Relaxed structures: BaMoO4

In BaMoO4, every Ba atom was replaced by Sr or Pb. Each began in the structure of BaMoO4, and the atoms and the lattice relaxed within its symmetry.

BaMoO4 (I41/amd), relaxed in HSE06 (VASP):
{"group": "I4_1/amd", "origin": 2, "cell": {"a": 8.021, "c": 7.136}, "sites": [["Ba", "4b", 0, 0.25, 0.375], ["Mo", "4a", 0, 0.25, 0.875], ["O", "16h", 0, 0.0769, 0.7236]]}

BaMoO4 (I41/amd), relaxed in PBEsol (VASP):
{"group": "I4_1/amd", "origin": 2, "cell": {"a": 7.975, "c": 7.061}, "sites": [["Ba", "4b", 0, 0.25, 0.375], ["Mo", "4a", 0, 0.25, 0.875], ["O", "16h", 0, 0.075, 0.7204]]}

BaMoO4 (I41/amd), relaxed in r2SCAN-L (VASP):
{"group": "I4_1/amd", "origin": 2, "cell": {"a": 8.002, "c": 7.132}, "sites": [["Ba", "4b", 0, 0.25, 0.375], ["Mo", "4a", 0, 0.25, 0.875], ["O", "16h", 0, 0.0749, 0.7214]]}

BaMoO4 (I41/amd), relaxed in r2SCAN+rVV10 (VASP):
{"group": "I4_1/amd", "origin": 2, "cell": {"a": 7.962, "c": 7.125}, "sites": [["Ba", "4b", 0, 0.25, 0.375], ["Mo", "4a", 0, 0.25, 0.875], ["O", "16h", 0, 0.0746, 0.722]]}

SrMoO4 (I41/amd), relaxed in r2SCAN-L (VASP):
{"group": "I4_1/amd", "origin": 2, "cell": {"a": 7.682, "c": 6.833}, "sites": [["Mo", "4a", 0, 0.25, 0.875], ["O", "16h", 0, 0.0682, 0.7142], ["Sr", "4b", 0, 0.25, 0.375]]}

SrMoO4 (I41/amd), relaxed in r2SCAN+rVV10 (VASP):
{"group": "I4_1/amd", "origin": 2, "cell": {"a": 7.647, "c": 6.813}, "sites": [["Mo", "4a", 0, 0.25, 0.875], ["O", "16h", 0, 0.068, 0.7145], ["Sr", "4b", 0, 0.25, 0.375]]}

PbMoO4 (I41/amd), relaxed in HSE06 (VASP):
{"group": "I4_1/amd", "origin": 2, "cell": {"a": 7.75, "c": 6.904}, "sites": [["Mo", "4a", 0, 0.25, 0.875], ["O", "16h", 0, 0.0709, 0.7184], ["Pb", "4b", 0, 0.25, 0.375]]}

PbMoO4 (I41/amd), relaxed in PBEsol (VASP):
{"group": "I4_1/amd", "origin": 2, "cell": {"a": 7.71, "c": 6.834}, "sites": [["Mo", "4a", 0, 0.25, 0.875], ["O", "16h", 0, 0.0689, 0.715], ["Pb", "4b", 0, 0.25, 0.375]]}

PbMoO4 (I41/amd), relaxed in r2SCAN (VASP):
{"group": "I4_1/amd", "origin": 2, "cell": {"a": 7.723, "c": 6.904}, "sites": [["Mo", "4a", 0, 0.25, 0.875], ["O", "16h", 0, 0.0691, 0.7168], ["Pb", "4b", 0, 0.25, 0.375]]}

PbMoO4 (I41/amd), relaxed in r2SCAN-L (VASP):
{"group": "I4_1/amd", "origin": 2, "cell": {"a": 7.732, "c": 6.913}, "sites": [["Mo", "4a", 0, 0.25, 0.875], ["O", "16h", 0, 0.0687, 0.7165], ["Pb", "4b", 0, 0.25, 0.375]]}

PbMoO4 (I41/amd), relaxed in r2SCAN+rVV10 (VASP):
{"group": "I4_1/amd", "origin": 2, "cell": {"a": 7.678, "c": 6.886}, "sites": [["Mo", "4a", 0, 0.25, 0.875], ["O", "16h", 0, 0.0682, 0.7164], ["Pb", "4b", 0, 0.25, 0.375]]}

PbMoO4 (I41/amd), held on the lattice of BaMoO4, relaxed in HSE06 (VASP):
{"group": "I4_1/amd", "origin": 2, "cell": {"a": 8.022, "c": 7.136}, "sites": [["Mo", "4a", 0, 0.25, 0.875], ["O", "16h", 0, 0.0763, 0.7224], ["Pb", "4b", 0, 0.25, 0.375]]}

PbMoO4 (I41/amd), held on the lattice of BaMoO4, relaxed in PBEsol (VASP):
{"group": "I4_1/amd", "origin": 2, "cell": {"a": 7.975, "c": 7.061}, "sites": [["Mo", "4a", 0, 0.25, 0.875], ["O", "16h", 0, 0.0741, 0.7191], ["Pb", "4b", 0, 0.25, 0.375]]}

PbMoO4 (I41/amd), held on the lattice of BaMoO4, relaxed in r2SCAN (VASP):
{"group": "I4_1/amd", "origin": 2, "cell": {"a": 8.012, "c": 7.146}, "sites": [["Mo", "4a", 0, 0.25, 0.875], ["O", "16h", 0, 0.0747, 0.7211], ["Pb", "4b", 0, 0.25, 0.375]]}

PbMoO4 (I41/amd), held on the lattice of BaMoO4, relaxed in r2SCAN-L (VASP):
{"group": "I4_1/amd", "origin": 2, "cell": {"a": 8.002, "c": 7.131}, "sites": [["Mo", "4a", 0, 0.25, 0.875], ["O", "16h", 0, 0.0739, 0.7202], ["Pb", "4b", 0, 0.25, 0.375]]}

PbMoO4 (I41/amd), held on the lattice of BaMoO4, relaxed in r2SCAN+rVV10 (VASP):
{"group": "I4_1/amd", "origin": 2, "cell": {"a": 7.962, "c": 7.125}, "sites": [["Mo", "4a", 0, 0.25, 0.875], ["O", "16h", 0, 0.0736, 0.7207], ["Pb", "4b", 0, 0.25, 0.375]]}
